Ba3HfSn2O9 (Cmmm)

This crystal was modelled from Ba3HfTi2O9 (Cmmm; itself made from BaTiO3 by substitution) by replacing Ti by Sn.

How was it computed?
The geometry is from PBE (VASP, 520 eV cutoff) under symmetry constraints. Single-point runs followed with r2SCAN (VASP). Values from the machine-learned potential MACE-MPA-0 follow a separate relaxation.

Computing times, on virtual CPUs of a shared server
Method | k-points | One run
PBE (VASP) | 4×4×6 | 2.8 min on 4 CPUs
r2SCAN (VASP) | 4×4×6 | 4.3 min on 12 CPUs
MACE-MPA-0 | n/a | under 1 s on 1 CPU
One run is the wall time to compute the 15-atom cell from scratch, at fixed geometry with those k-points, plus any analysis of its bands, orbitals and charges, which differs between methods.

Where are the atoms?
The crystal is orthorhombic (Cmmm). Its primitive cell in extended XYZ format, in Å:
15
Lattice="2.9595 0 8.8781 2.9595 0 -8.8781 0 4.2037 0" pbc="T T T"
O 1.478 0 1.474
O 2.959 2.102 2.951
O 1.48 0 4.439
O 4.441 0 -1.474
O 0 2.102 0
O 4.441 0 1.474
O 1.48 0 -4.439
O 2.959 2.102 -2.951
O 1.478 0 -1.474
Sn 2.959 0 2.947
Sn 2.959 0 -2.947
Ba 2.959 2.102 -5.894
Ba 2.959 2.102 0
Ba 2.959 2.102 5.894
Hf 0 0 0

Hf has 6 O at 2.09 to 2.10 Å; Sn has 6 O at 2.09 to 2.10 Å.

What is known of its stability?
At 0 K, MACE-MPA-0 finds no imaginary vibration in a supercell of 60 atoms.

What does the calculation predict?
Property | Method and value
Band gap (eV) | PBE gives 1.75, r2SCAN gives 2.41
Formation energy (eV/atom) | PBE gives −2.586, MACE-MPA-0 gives −2.733
Volume per atom (Å³) | PBE gives 14.73, MACE-MPA-0 gives 14.71
Bulk modulus (GPa) | MACE-MPA-0 gives 139
Harmonic-mean electron mass (m_e) | PBE gives 0.270

In PBE the gap is indirect; the valence edge is mainly O p.